Relaxed structures from a DFT study of Nb on C's site in C (Fd-3m)

They can include metastable forms and reference structures, such as a clean host or a free molecule. Learned potentials proposed many of the starting structures, and made any amorphous part.

A periodic cell (C127Nb, charge +1), relaxed in r2SCAN:
128
Lattice="7.1195 -7.1195 0 7.1195 0 7.1195 0 -7.1195 7.1195" pbc="T T T"
C 3.114 -2.222 1.326
C 4.864 -3.973 1.354
C 1.376 -0.474 1.359
C 6.507 -5.617 1.635
C 7.558 -8.452 2.22
C 3.99 -4.893 2.236
C 2.22 -3.109 2.218
C 5.732 -6.67 2.303
C 6.672 -7.568 3.131
C 8.461 -5.782 3.13
C 3.112 -3.998 3.109
C 1.33 -2.221 3.108
C 4.889 -2.221 3.109
C 3.114 -0.439 3.109
C 4.86 -5.79 3.156
C 6.679 -3.971 3.155
C 7.568 -10.226 3.994
C 5.787 -8.461 4.013
C 9.34 -8.45 3.996
C 4.008 -6.678 4.008
C 7.566 -6.676 4.013
C 2.238 -4.894 3.99
C 5.781 -4.893 4.022
C 4.003 -3.114 4.001
C 6.682 -9.347 4.897
C 4.903 -7.57 4.899
C 8.457 -7.566 4.896
C 3.158 -5.789 4.86
C 6.679 -5.787 4.902
C 10.238 -5.791 4.897
C 1.359 -3.977 4.864
C 4.899 -4.008 4.895
C 8.461 -4.012 4.899
C 6.679 -2.267 4.859
C 3.112 -2.222 4.885
C 4.864 -0.467 4.861
C 7.614 -11.967 5.735
C 2.307 -6.67 5.734
C 5.788 -10.236 5.786
C 9.357 -10.222 5.78
C 4.016 -8.462 5.786
C 7.568 -8.456 5.786
C 11.109 -8.468 5.78
C 5.791 -6.679 5.788
C 9.344 -6.679 5.787
C 4.024 -4.893 5.78
C 7.568 -4.901 5.788
C 5.781 -3.134 5.781
C 1.637 -5.631 6.519
C 6.508 -0.748 6.506
C 6.691 -11.104 6.686
C 4.901 -9.348 6.678
C 8.463 -9.341 6.674
C 3.138 -7.569 6.668
C 6.681 -7.568 6.677
C 10.231 -7.572 6.674
C 4.907 -5.787 6.675
C 8.458 -5.789 6.677
C 11.991 -5.8 6.687
C 3.159 -3.972 6.676
C 6.679 -4.014 6.675
C 10.238 -4.01 6.679
C 4.86 -2.268 6.678
C 8.461 -2.243 6.669
Nb 7.257 -13.503 7.269
C 5.734 -11.965 7.611
C 9.425 -11.965 7.558
C 3.996 -10.226 7.567
C 7.575 -10.226 7.572
C 11.128 -10.239 7.566
C 2.226 -8.453 7.556
C 5.789 -8.456 7.566
C 9.346 -8.458 7.567
C 12.851 -8.535 7.559
C 4.017 -6.676 7.564
C 7.568 -6.679 7.566
C 11.114 -6.685 7.573
C 5.791 -4.901 7.567
C 9.344 -4.899 7.566
C 7.566 -3.125 7.564
C 8.462 -11.12 8.456
C 6.678 -9.341 8.459
C 10.239 -9.348 8.456
C 4.901 -7.566 8.453
C 8.459 -7.568 8.455
C 12.008 -7.57 8.457
C 3.138 -5.781 8.457
C 6.681 -5.789 8.455
C 10.231 -5.787 8.459
C 4.903 -4.011 8.458
C 8.457 -4.008 8.453
C 6.672 -2.244 8.456
C 9.345 -13.789 9.34
C 11.135 -12.018 9.349
C 9.351 -10.236 9.349
C 12.907 -10.245 9.349
C 4 -8.45 9.337
C 7.569 -8.457 9.345
C 11.124 -8.462 9.35
C 5.789 -6.678 9.343
C 9.346 -6.68 9.345
C 7.568 -4.899 9.343
C 7.563 -11.965 9.419
C 5.781 -10.22 9.355
C 10.242 -11.13 10.239
C 12.021 -9.351 10.239
C 8.46 -9.348 10.236
C 6.678 -7.572 10.228
C 10.239 -7.569 10.236
C 4.901 -5.791 10.235
C 8.463 -5.787 10.229
C 6.683 -4.01 10.235
C 11.115 -13.799 11.113
C 9.351 -12.018 11.132
C 12.907 -12.018 11.123
C 7.568 -10.239 11.127
C 11.129 -10.24 11.127
C 5.782 -8.467 11.108
C 9.351 -8.462 11.123
C 7.575 -6.685 11.114
C 12.022 -11.132 12.019
C 10.242 -9.351 12.018
C 8.462 -7.569 12.007
C 6.691 -5.799 11.991
C 12.853 -13.844 12.852
C 11.124 -12.018 12.905
C 9.351 -10.245 12.905
C 7.563 -8.531 12.853

A periodic cell (C127Nb, charge -1, atomic moments summing to 1.6 μB), relaxed in r2SCAN:
128
Lattice="7.1195 -7.1195 0 7.1195 0 7.1195 0 -7.1195 7.1195" pbc="T T T"
C 4.867 -3.976 1.324
C 3.144 -2.252 1.326
C 6.48 -5.587 1.531
C 1.528 -0.634 1.522
C 3.996 -4.891 2.226
C 2.228 -3.123 2.226
C 7.597 -8.498 2.267
C 5.742 -6.648 2.266
C 6.681 -7.562 3.118
C 4.867 -5.793 3.142
C 8.453 -5.79 3.116
C 3.115 -4.007 3.11
C 6.683 -3.977 3.141
C 1.329 -2.253 3.141
C 4.898 -2.224 3.11
C 3.144 -0.439 3.14
C 7.569 -10.234 4.002
C 5.785 -8.453 4.004
C 9.348 -8.459 4.012
C 4.003 -6.67 4.003
C 7.564 -6.675 4.005
C 2.228 -4.891 3.994
C 5.78 -4.891 4.012
C 4.005 -3.115 4.003
C 6.676 -9.345 4.892
C 4.895 -7.564 4.893
C 8.457 -7.566 4.895
C 3.144 -5.792 4.865
C 6.675 -5.784 4.895
C 10.236 -5.785 4.892
C 1.329 -3.977 4.864
C 4.898 -4.007 4.895
C 8.455 -4.005 4.892
C 6.683 -2.253 4.864
C 3.115 -2.224 4.895
C 4.867 -0.437 4.862
C 7.596 -11.971 5.738
C 2.265 -6.646 5.742
C 5.785 -10.233 5.784
C 9.348 -10.227 5.779
C 4.006 -8.453 5.784
C 7.564 -8.454 5.783
C 11.115 -8.458 5.779
C 5.785 -6.675 5.783
C 9.344 -6.675 5.783
C 4.013 -4.891 5.779
C 7.564 -4.895 5.783
C 5.78 -3.123 5.779
C 1.527 -5.597 6.484
C 6.48 -0.643 6.474
C 6.681 -11.12 6.675
C 4.896 -9.345 6.673
C 8.457 -9.343 6.672
C 3.12 -7.561 6.675
C 6.676 -7.565 6.672
C 10.234 -7.566 6.672
C 4.898 -5.784 6.672
C 8.456 -5.785 6.672
C 12.012 -5.79 6.676
C 3.143 -3.979 6.68
C 6.675 -4.007 6.672
C 10.236 -4.005 6.673
C 4.867 -2.254 6.681
C 8.453 -2.227 6.677
C 9.384 -11.976 7.534
C 12.863 -8.496 7.536
Nb 7.543 -13.794 7.563
C 5.744 -11.973 7.589
C 4.004 -10.234 7.568
C 7.564 -10.233 7.562
C 11.123 -10.235 7.557
C 2.265 -8.493 7.591
C 5.785 -8.454 7.562
C 9.343 -8.454 7.562
C 4.006 -6.675 7.562
C 7.564 -6.675 7.562
C 11.123 -6.675 7.562
C 5.785 -4.896 7.562
C 9.343 -4.896 7.562
C 7.564 -3.116 7.562
C 8.453 -11.122 8.447
C 12.012 -7.56 8.448
C 3.12 -5.789 8.449
C 6.681 -2.229 8.449
C 6.675 -9.343 8.453
C 10.236 -9.345 8.451
C 4.898 -7.566 8.453
C 8.456 -7.565 8.452
C 6.676 -5.785 8.452
C 10.234 -5.784 8.453
C 4.896 -4.005 8.452
C 8.457 -4.007 8.453
C 11.125 -12.016 9.34
C 5.78 -10.226 9.345
C 9.342 -10.233 9.34
C 12.905 -10.236 9.34
C 4.013 -8.458 9.346
C 7.564 -8.454 9.341
C 11.122 -8.453 9.34
C 5.785 -6.675 9.341
C 9.343 -6.675 9.341
C 7.564 -4.896 9.341
C 9.385 -13.823 9.383
C 7.54 -11.976 9.382
C 10.234 -11.126 10.23
C 8.455 -9.345 10.232
C 12.017 -9.343 10.23
C 6.675 -7.566 10.229
C 10.236 -7.564 10.232
C 4.895 -5.785 10.232
C 8.457 -5.784 10.229
C 6.676 -4.005 10.232
C 11.123 -13.799 11.121
C 9.342 -12.016 11.123
C 12.905 -12.016 11.12
C 7.558 -10.235 11.122
C 11.123 -10.234 11.122
C 5.78 -8.458 11.112
C 9.342 -8.453 11.12
C 7.564 -6.675 11.119
C 12.017 -11.126 12.013
C 10.234 -9.343 12.013
C 8.453 -7.56 12.008
C 6.681 -5.788 12.006
C 12.861 -13.821 12.858
C 11.123 -12.016 12.904
C 9.342 -10.236 12.904
C 7.54 -8.493 12.862

A periodic cell (C127Nb, charge -3), relaxed in r2SCAN:
128
Lattice="7.1195 -7.1195 0 7.1195 0 7.1195 0 -7.1195 7.1195" pbc="T T T"
C 4.874 -3.973 1.33
C 3.151 -2.251 1.328
C 6.491 -5.608 1.52
C 1.543 -0.649 1.554
C 4 -4.887 2.232
C 2.231 -3.121 2.232
C 7.598 -8.497 2.278
C 5.745 -6.644 2.265
C 6.687 -7.554 3.117
C 8.453 -5.788 3.12
C 3.12 -4.003 3.116
C 6.692 -3.974 3.147
C 4.904 -2.22 3.117
C 4.872 -5.789 3.151
C 1.329 -2.251 3.15
C 3.152 -0.43 3.151
C 7.572 -10.231 4.009
C 9.35 -8.454 4.021
C 5.784 -8.45 4.011
C 4.008 -6.665 4.007
C 7.566 -6.671 4.005
C 2.231 -4.888 3.997
C 5.785 -4.889 4.017
C 4.011 -3.111 4.009
C 6.674 -9.341 4.899
C 4.896 -7.564 4.898
C 8.458 -7.562 4.899
C 3.152 -5.792 4.866
C 6.679 -5.781 4.899
C 10.239 -5.778 4.897
C 1.329 -3.971 4.867
C 4.903 -4.002 4.9
C 8.461 -3.998 4.896
C 3.119 -2.219 4.901
C 6.692 -2.248 4.87
C 4.873 -0.432 4.866
C 7.597 -11.965 5.739
C 2.268 -6.64 5.738
C 5.785 -10.231 5.791
C 9.35 -10.22 5.785
C 4.003 -8.451 5.789
C 7.565 -8.45 5.79
C 11.12 -8.454 5.785
C 5.785 -6.671 5.789
C 9.346 -6.67 5.789
C 4.018 -4.888 5.785
C 7.567 -4.89 5.788
C 5.785 -3.118 5.786
C 1.541 -5.574 6.465
C 6.492 -0.612 6.497
C 6.688 -11.128 6.685
C 4.896 -9.342 6.675
C 8.458 -9.341 6.678
C 3.112 -7.551 6.687
C 6.676 -7.561 6.678
C 10.239 -7.56 6.678
C 4.897 -5.781 6.678
C 8.457 -5.779 6.677
C 12.019 -5.788 6.684
C 3.151 -3.971 6.689
C 6.679 -3.999 6.679
C 10.238 -3.999 6.677
C 4.874 -2.249 6.687
C 8.452 -2.217 6.686
C 9.383 -11.968 7.536
C 12.869 -8.479 7.541
Nb 7.629 -13.792 7.57
C 5.749 -11.981 7.595
C 4.008 -10.233 7.574
C 7.566 -10.236 7.568
C 11.127 -10.228 7.562
C 2.264 -8.494 7.601
C 5.785 -8.451 7.568
C 9.346 -8.451 7.569
C 3.997 -6.671 7.568
C 7.565 -6.671 7.568
C 11.129 -6.671 7.568
C 5.785 -4.89 7.568
C 9.346 -4.89 7.567
C 7.566 -3.105 7.568
C 3.112 -5.791 8.449
C 8.451 -11.124 8.45
C 6.679 -9.342 8.457
C 10.239 -9.342 8.46
C 4.897 -7.561 8.458
C 8.458 -7.562 8.459
C 12.019 -7.553 8.452
C 6.676 -5.78 8.458
C 10.239 -5.781 8.457
C 4.896 -3.999 8.461
C 8.458 -4 8.458
C 6.689 -2.214 8.451
C 11.123 -12.01 9.347
C 9.34 -10.232 9.346
C 12.904 -10.23 9.345
C 7.567 -8.452 9.348
C 11.124 -8.448 9.344
C 5.785 -6.67 9.347
C 9.346 -6.672 9.347
C 7.565 -4.891 9.346
C 9.388 -13.82 9.398
C 7.539 -11.978 9.382
C 5.785 -10.223 9.35
C 4.018 -8.454 9.351
C 10.235 -11.122 10.237
C 8.461 -9.343 10.24
C 12.016 -9.339 10.237
C 6.679 -7.56 10.238
C 10.238 -7.562 10.239
C 4.896 -5.777 10.238
C 8.458 -5.78 10.237
C 6.675 -4 10.237
C 11.127 -13.796 11.129
C 9.341 -12.01 11.128
C 12.903 -12.011 11.125
C 7.563 -10.23 11.128
C 11.123 -10.23 11.128
C 5.785 -8.453 11.119
C 9.341 -8.45 11.128
C 7.566 -6.67 11.13
C 12.016 -11.122 12.018
C 10.235 -9.339 12.019
C 8.454 -7.553 12.016
C 6.686 -5.787 12.019
C 12.865 -13.816 12.871
C 11.124 -12.013 12.911
C 9.34 -10.229 12.91
C 7.539 -8.482 12.873

A periodic cell (C127Nb, charge -2, atomic moments summing to 0.9 μB), relaxed in r2SCAN:
128
Lattice="7.1195 -7.1195 0 7.1195 0 7.1195 0 -7.1195 7.1195" pbc="T T T"
C 4.867 -3.972 1.326
C 3.145 -2.255 1.326
C 6.486 -5.594 1.517
C 1.53 -0.641 1.533
C 3.996 -4.89 2.225
C 2.228 -3.125 2.228
C 7.595 -8.503 2.264
C 5.746 -6.65 2.253
C 6.683 -7.56 3.107
C 4.871 -5.796 3.136
C 8.45 -5.792 3.108
C 3.115 -4.008 3.112
C 6.686 -3.974 3.138
C 1.326 -2.255 3.141
C 4.9 -2.222 3.113
C 3.147 -0.435 3.141
C 7.569 -10.235 4.002
C 5.783 -8.454 4.002
C 9.347 -8.458 4.011
C 4.005 -6.67 3.999
C 7.564 -6.675 3.995
C 2.227 -4.892 3.995
C 5.782 -4.893 4.008
C 4.006 -3.115 4.003
C 6.674 -9.344 4.891
C 4.895 -7.566 4.89
C 8.456 -7.565 4.892
C 3.147 -5.796 4.864
C 6.676 -5.785 4.891
C 10.235 -5.783 4.893
C 1.326 -3.975 4.865
C 4.9 -4.008 4.893
C 8.456 -4.004 4.891
C 6.686 -2.256 4.867
C 3.115 -2.222 4.894
C 4.871 -0.434 4.869
C 7.594 -11.966 5.741
C 2.263 -6.644 5.743
C 5.783 -10.231 5.785
C 9.348 -10.225 5.777
C 4.003 -8.453 5.784
C 7.563 -8.453 5.782
C 11.116 -8.459 5.779
C 5.784 -6.675 5.781
C 9.343 -6.675 5.782
C 4.013 -4.893 5.777
C 7.564 -4.896 5.781
C 5.78 -3.126 5.779
C 1.53 -5.589 6.473
C 6.486 -0.636 6.488
C 6.68 -11.119 6.676
C 4.893 -9.344 6.672
C 8.456 -9.343 6.67
C 3.115 -7.558 6.678
C 6.675 -7.564 6.672
C 10.235 -7.565 6.672
C 4.896 -5.786 6.671
C 8.456 -5.784 6.671
C 12.014 -5.789 6.679
C 3.145 -3.976 6.679
C 6.676 -4.007 6.671
C 10.235 -4.003 6.673
C 4.867 -2.259 6.679
C 8.453 -2.229 6.678
C 9.384 -11.969 7.531
C 12.862 -8.498 7.533
Nb 7.582 -13.794 7.562
C 5.742 -11.971 7.591
C 4.003 -10.234 7.57
C 7.563 -10.232 7.562
C 11.123 -10.235 7.554
C 2.265 -8.5 7.593
C 5.783 -8.453 7.562
C 9.343 -8.454 7.562
C 4.001 -6.675 7.562
C 7.564 -6.675 7.562
C 11.125 -6.675 7.562
C 5.783 -4.897 7.562
C 9.343 -4.895 7.562
C 7.563 -3.117 7.562
C 8.453 -11.12 8.447
C 12.014 -7.561 8.445
C 3.114 -5.791 8.447
C 6.68 -2.231 8.448
C 6.675 -9.342 8.453
C 10.236 -9.347 8.451
C 4.896 -7.564 8.454
C 8.456 -7.565 8.453
C 6.675 -5.785 8.453
C 10.235 -5.785 8.453
C 4.893 -4.006 8.452
C 8.456 -4.007 8.454
C 11.123 -12.016 9.34
C 5.78 -10.224 9.345
C 9.339 -10.234 9.338
C 12.903 -10.238 9.338
C 4.014 -8.457 9.347
C 7.564 -8.454 9.343
C 11.121 -8.454 9.338
C 5.784 -6.675 9.343
C 9.343 -6.675 9.342
C 7.563 -4.896 9.342
C 9.383 -13.825 9.382
C 7.538 -11.975 9.375
C 10.233 -11.125 10.23
C 8.456 -9.346 10.234
C 12.015 -9.344 10.23
C 6.676 -7.564 10.234
C 10.235 -7.566 10.232
C 4.895 -5.783 10.234
C 8.456 -5.785 10.233
C 6.674 -4.006 10.233
C 11.125 -13.799 11.125
C 9.341 -12.014 11.122
C 12.902 -12.015 11.122
C 7.559 -10.235 11.122
C 11.122 -10.234 11.122
C 5.782 -8.457 11.117
C 9.341 -8.456 11.121
C 7.564 -6.675 11.129
C 12.015 -11.125 12.014
C 10.233 -9.344 12.014
C 8.45 -7.558 12.016
C 6.683 -5.79 12.017
C 12.865 -13.819 12.871
C 11.121 -12.015 12.905
C 9.339 -10.235 12.906
C 7.538 -8.494 12.869

A periodic cell (C127Nb, atomic moments summing to 0.8 μB), relaxed in r2SCAN:
128
Lattice="7.1195 -7.1195 0 7.1195 0 7.1195 0 -7.1195 7.1195" pbc="T T T"
C 4.857 -3.97 1.332
C 3.147 -2.249 1.327
C 6.465 -5.57 1.545
C 1.547 -0.592 1.477
C 7.587 -8.473 2.24
C 3.986 -4.889 2.229
C 2.227 -3.12 2.222
C 5.728 -6.643 2.273
C 6.678 -7.553 3.114
C 4.858 -5.786 3.146
C 8.458 -5.788 3.115
C 3.11 -4.004 3.113
C 6.678 -3.976 3.142
C 1.336 -2.24 3.128
C 4.897 -2.224 3.11
C 3.146 -0.439 3.136
C 7.566 -10.234 4.002
C 5.787 -8.452 4.001
C 9.347 -8.455 4.007
C 4.002 -6.671 4.005
C 7.566 -6.672 4.003
C 2.227 -4.895 3.998
C 5.779 -4.891 4.014
C 4.003 -3.115 4.002
C 6.678 -9.345 4.892
C 4.9 -7.564 4.891
C 8.456 -7.565 4.893
C 3.146 -5.791 4.869
C 6.677 -5.783 4.894
C 10.235 -5.785 4.891
C 1.336 -3.99 4.877
C 4.897 -4.007 4.895
C 8.457 -4.004 4.891
C 6.678 -2.254 4.863
C 3.11 -2.227 4.892
C 4.858 -0.443 4.859
C 2.281 -6.659 5.747
C 7.587 -11.997 5.765
C 5.787 -10.236 5.785
C 9.346 -10.23 5.783
C 4.016 -8.456 5.781
C 7.564 -8.455 5.782
C 11.106 -8.46 5.776
C 5.79 -6.676 5.782
C 9.341 -6.674 5.781
C 4.017 -4.894 5.781
C 7.566 -4.894 5.782
C 5.779 -3.126 5.778
C 1.547 -5.638 6.528
C 6.466 -0.66 6.46
C 6.678 -11.122 6.684
C 4.9 -9.346 6.672
C 8.456 -9.344 6.672
C 3.14 -7.568 6.669
C 6.679 -7.565 6.672
C 10.227 -7.566 6.67
C 4.906 -5.785 6.672
C 8.455 -5.785 6.671
C 12 -5.79 6.677
C 3.147 -3.981 6.678
C 6.677 -4.007 6.67
C 10.234 -4.004 6.673
C 4.857 -2.26 6.673
C 8.458 -2.228 6.676
C 9.401 -11.978 7.547
C 12.847 -8.507 7.531
Nb 7.466 -13.794 7.562
C 5.727 -11.962 7.593
C 4.002 -10.232 7.566
C 7.566 -10.233 7.565
C 11.122 -10.237 7.559
C 2.282 -8.492 7.578
C 5.79 -8.455 7.561
C 9.341 -8.455 7.563
C 4.02 -6.675 7.562
C 7.565 -6.675 7.562
C 11.111 -6.675 7.562
C 5.79 -4.895 7.563
C 9.341 -4.894 7.561
C 7.566 -3.116 7.559
C 8.458 -11.121 8.449
C 12 -7.56 8.447
C 6.678 -2.227 8.44
C 6.677 -9.342 8.454
C 10.235 -9.346 8.451
C 4.906 -7.565 8.452
C 8.454 -7.565 8.453
C 3.14 -5.782 8.455
C 6.679 -5.785 8.453
C 10.226 -5.783 8.454
C 4.901 -4.004 8.452
C 8.456 -4.006 8.452
C 11.135 -12.013 9.343
C 5.779 -10.223 9.346
C 9.345 -10.234 9.342
C 12.907 -10.233 9.339
C 4.017 -8.456 9.344
C 7.566 -8.455 9.343
C 11.12 -8.454 9.341
C 5.79 -6.674 9.343
C 9.341 -6.676 9.343
C 7.564 -4.895 9.342
C 9.401 -13.81 9.378
C 7.548 -11.974 9.382
C 10.239 -11.125 10.232
C 8.457 -9.346 10.233
C 12.019 -9.342 10.229
C 6.677 -7.566 10.23
C 10.235 -7.564 10.233
C 4.9 -5.785 10.234
C 8.456 -5.785 10.231
C 6.678 -4.004 10.233
C 11.122 -13.798 11.119
C 9.345 -12.014 11.122
C 12.907 -12.017 11.123
C 7.56 -10.235 11.122
C 11.127 -10.234 11.122
C 5.779 -8.458 11.11
C 9.345 -8.455 11.121
C 7.566 -6.677 11.121
C 12.019 -11.127 12.014
C 10.238 -9.344 12.012
C 8.458 -7.562 12.009
C 6.678 -5.797 12.01
C 12.847 -13.826 12.851
C 11.12 -12.015 12.902
C 9.344 -10.235 12.902
C 7.548 -8.495 12.862

A periodic cell (C279Nb, charge +1), relaxed in r2SCAN:
280
Lattice="0 -7.1195 10.6792 -7.1195 -10.6792 0 10.6792 0 -7.1195" pbc="T T T"
C 9.283 -1.422 -6.684
C 4.897 -7.549 -5.78
C 6.679 -5.778 -5.782
C 8.449 -4.012 -5.783
C 8.439 -0.45 -5.781
C 2.947 -9.177 -5.479
C 5.789 -6.667 -4.888
C 7.565 -4.895 -4.889
C 5.782 -3.117 -4.891
C 9.34 -3.124 -4.89
C 7.558 -1.341 -4.89
C 2.163 -10.225 -4.808
C 3.995 -8.392 -4.807
C 3.103 -11.124 -3.983
C 4.893 -9.332 -3.984
C 6.676 -7.562 -4.001
C 4.895 -5.775 -3.996
C 6.675 -4.004 -4.001
C 4.894 -2.227 -4.004
C 8.453 -2.228 -4.001
C 6.669 -0.447 -3.999
C 1.282 -9.343 -3.946
C 3.113 -7.51 -3.946
C 2.219 -12.017 -3.103
C 0.417 -10.234 -3.083
C 4 -10.229 -3.104
C 2.212 -8.441 -3.083
C 5.786 -8.448 -3.105
C 0.442 -6.67 -3.111
C 7.565 -6.674 -3.113
C 4.003 -6.645 -3.082
C 2.225 -4.89 -3.11
C 5.787 -4.891 -3.11
C 4.006 -3.114 -3.113
C 7.565 -3.116 -3.111
C 5.786 -1.339 -3.114
C 3.113 -12.906 -2.221
C -2.216 -11.125 -2.229
C 1.327 -11.125 -2.212
C 4.891 -11.12 -2.225
C -0.457 -9.342 -2.208
C 3.109 -9.339 -2.212
C 1.328 -7.555 -2.209
C 4.892 -7.556 -2.215
C -0.444 -5.782 -2.226
C 3.115 -5.768 -2.207
C 6.675 -5.784 -2.223
C 1.336 -4.01 -2.229
C 4.896 -4.002 -2.22
C 8.456 -4.006 -2.223
C 3.118 -2.226 -2.225
C 6.676 -2.227 -2.222
C 2.225 -13.796 -1.333
C 0.443 -12.017 -1.328
C 4.003 -12.01 -1.338
C -1.336 -10.233 -1.328
C 2.22 -10.233 -1.327
C 5.782 -10.232 -1.337
C 0.44 -8.45 -1.324
C 4.001 -8.45 -1.329
C 7.561 -8.456 -1.34
C -3.086 -8.441 -1.346
C -1.328 -6.668 -1.336
C 2.223 -6.667 -1.324
C 5.782 -6.672 -1.333
C 0.447 -4.896 -1.336
C 4.006 -4.888 -1.325
C 7.565 -4.896 -1.334
C 2.229 -3.121 -1.337
C 5.788 -3.116 -1.332
C 4.015 -1.338 -1.338
C 4.897 -12.895 -0.457
C -3.983 -11.123 -0.454
C 6.665 -7.567 -0.453
C 1.337 -2.243 -0.455
C 3.12 -14.684 -0.449
C 1.335 -12.907 -0.441
C -0.445 -11.124 -0.44
C 3.112 -11.123 -0.443
C -2.217 -9.339 -0.443
C 1.332 -9.342 -0.439
C 4.89 -9.344 -0.446
C -0.444 -7.559 -0.44
C 3.112 -7.561 -0.439
C -3.947 -7.511 -0.446
C -2.21 -5.77 -0.446
C 1.335 -5.781 -0.44
C 4.894 -5.783 -0.441
C 8.454 -5.79 -0.449
C -0.444 -4.01 -0.448
C 3.118 -4.004 -0.441
C 6.677 -4.007 -0.443
C 4.9 -2.226 -0.445
C 0.447 -13.797 0.447
C 4.011 -13.78 0.428
C -1.333 -12.014 0.447
C 2.224 -12.014 0.446
C 5.785 -12.009 0.438
C -3.105 -10.23 0.445
C 0.445 -10.233 0.448
C 4.001 -10.234 0.444
C 2.223 -8.453 0.449
C 5.777 -8.457 0.441
C -4.808 -8.392 0.437
C -1.33 -8.449 0.448
C 0.446 -6.671 0.449
C 4.003 -6.673 0.448
C 7.549 -6.682 0.43
C -3.084 -6.646 0.445
C -1.329 -4.891 0.445
C 2.225 -4.893 0.448
C 5.785 -4.895 0.446
C 9.345 -4.896 0.44
C 0.445 -3.122 0.443
C 4.008 -3.115 0.445
C 2.226 -1.333 0.435
C 1.338 -14.689 1.338
C -4 -12.905 1.327
C -0.444 -12.905 1.336
C 3.118 -12.902 1.333
C -2.222 -11.122 1.335
C 1.335 -11.124 1.336
C 4.89 -11.125 1.331
C 6.66 -9.354 1.327
C -3.985 -9.333 1.337
C -0.443 -9.342 1.337
C 3.112 -9.344 1.335
C -2.214 -7.556 1.338
C 1.335 -7.562 1.337
C 4.891 -7.566 1.334
C 8.418 -7.593 1.297
C -0.442 -5.782 1.337
C 3.114 -5.783 1.336
C 6.671 -5.79 1.333
C 10.248 -5.799 1.306
C 1.335 -4.005 1.335
C 4.895 -4.005 1.335
C -0.455 -2.245 1.336
C -5.753 -11.154 1.367
C 4.056 -15.522 2.17
C -1.336 -13.793 2.223
C 2.224 -13.792 2.223
C -6.685 -12.013 2.225
C -3.117 -12.008 2.22
C 0.445 -12.014 2.224
C 4.004 -12.013 2.224
C -4.896 -10.222 2.225
C -1.333 -10.232 2.225
C 2.224 -10.234 2.224
C 5.775 -10.241 2.222
C 0.447 -8.453 2.226
C 4.002 -8.456 2.224
C 7.54 -8.477 2.219
C -3.105 -8.448 2.229
C -1.329 -6.671 2.228
C 2.225 -6.674 2.225
C 5.78 -6.678 2.223
C 9.291 -6.727 2.17
C 0.446 -4.894 2.226
C 4.003 -4.893 2.224
C 7.561 -4.896 2.223
C 2.221 -3.111 2.221
C 1.308 -16.479 3.126
C -0.449 -14.683 3.115
C 3.127 -14.659 3.127
C -5.793 -12.906 3.117
C -2.228 -12.901 3.11
C 1.333 -12.901 3.117
C 4.898 -12.898 3.113
C -4.003 -11.113 3.116
C -0.445 -11.123 3.113
C 3.114 -11.124 3.114
C 6.659 -11.138 3.113
C 8.401 -9.403 3.113
C -2.221 -9.341 3.116
C 1.335 -9.344 3.113
C 4.89 -9.348 3.112
C -0.442 -7.563 3.116
C 3.114 -7.565 3.113
C 6.663 -7.574 3.112
C -2.224 -5.785 3.118
C 1.336 -5.784 3.114
C 4.892 -5.785 3.112
C -0.446 -4.009 3.118
C 3.113 -4.001 3.111
Nb 3.706 -17.054 3.704
C -1.337 -15.574 4.002
C -3.117 -13.791 3.998
C 0.429 -13.781 4.007
C 4.011 -13.781 4.013
C -4.899 -12.008 4
C -1.34 -12.011 4
C 2.225 -12.012 4.005
C 5.78 -12.017 4.006
C 7.536 -10.265 4.004
C -3.114 -10.23 4.004
C 0.446 -10.234 4.001
C 4.003 -10.236 4.003
C -1.332 -8.454 4.004
C 2.226 -8.456 4.002
C 5.778 -8.461 4.004
C 0.448 -6.675 4.003
C 4.005 -6.676 4.001
C 7.55 -6.685 4.01
C -1.334 -4.897 4.006
C 2.226 -4.893 4.001
C 0.443 -3.117 4.006
C 2.172 -15.523 4.054
C -0.452 -16.463 4.897
C -2.225 -14.681 4.888
C 1.299 -14.649 4.92
C -4.007 -12.899 4.886
C -0.455 -12.898 4.891
C 3.113 -12.894 4.902
C -2.228 -11.123 4.888
C 1.333 -11.124 4.891
C 4.893 -11.124 4.896
C 6.665 -9.352 4.895
C -4.006 -9.342 4.895
C -0.445 -9.346 4.889
C 3.116 -9.346 4.891
C -2.225 -7.566 4.892
C 1.338 -7.566 4.89
C 4.894 -7.567 4.891
C -0.443 -5.786 4.893
C 3.118 -5.784 4.888
C 1.335 -4.004 4.891
C -3.109 -15.572 5.773
C 0.423 -15.569 5.803
C -4.893 -13.789 5.774
C -1.341 -13.791 5.781
C 2.22 -13.772 5.805
C -3.118 -12.012 5.778
C 0.44 -12.016 5.777
C 4.005 -12.009 5.79
C -1.337 -10.24 5.774
C 2.227 -10.236 5.78
C 0.448 -8.459 5.776
C 4.007 -8.458 5.78
C -1.334 -6.678 5.78
C 2.231 -6.677 5.776
C 5.787 -6.676 5.779
C 0.448 -4.896 5.78
C -2.211 -16.462 6.659
C -3.996 -14.677 6.658
C -0.454 -14.677 6.679
C -2.228 -12.902 6.667
C 1.329 -12.894 6.681
C -4.008 -11.122 6.668
C -0.447 -11.137 6.657
C 3.115 -11.122 6.677
C -2.231 -9.353 6.66
C 1.336 -9.351 6.664
C -0.445 -7.573 6.662
C 3.123 -7.566 6.664
C 1.344 -5.784 6.662
C -3.084 -17.354 7.535
C -4.873 -15.57 7.538
C 0.445 -10.264 7.534
C -1.339 -8.476 7.539
C 0.455 -6.684 7.547
C -1.334 -15.57 7.564
C -3.111 -13.79 7.557
C -1.337 -12.02 7.555
C -3.119 -10.239 7.557
C 2.231 -8.46 7.555
C -3.946 -16.462 8.4
C -2.214 -14.675 8.448
C -5.757 -14.649 8.416
C -3.999 -12.895 8.445
C -2.23 -11.135 8.444
C -0.445 -9.401 8.399
C 1.34 -7.568 8.438
C -4.806 -17.345 9.281
C -4.875 -13.772 9.338
C -3.114 -12.015 9.339
C -1.345 -10.262 9.33
C 0.437 -8.541 9.281
C -5.478 -16.295 10.065
C -0.613 -7.87 10.064
